Relaxed structures: Cu2CoSnS4

In Cu2CoSnS4, every Co atom was replaced by Fe, Ni or Zn. Each began in the structure of Cu2CoSnS4, and the atoms and the lattice relaxed within its symmetry.

Cu2FeSnS4 (Fmm2), spin-polarized, relaxed in PBEsol (VASP):
{"group": "Fmm2", "cell": {"a": 7.6, "b": 7.608, "c": 10.526}, "sites": [["Cu", "8b", 0.25, 0.25, 0.2503], ["Fe", "4a", 0, 0, 0.9992], ["S", "8c", 0, 0.2312, 0.867], ["S", "8d", 0.2298, 0, 0.1329], ["Sn", "4a", 0, 0, 0.5004]]}

Cu2NiSnS4 (Fmm2), relaxed in PBEsol (VASP):
{"group": "Fmm2", "cell": {"a": 7.473, "b": 7.484, "c": 10.504}, "sites": [["Cu", "8b", 0.25, 0.25, 0.2498], ["Ni", "4a", 0, 0, 0.9998], ["S", "8c", 0, 0.2248, 0.8687], ["S", "8d", 0.2249, 0, 0.1317], ["Sn", "4a", 0, 0, 0.4999]]}
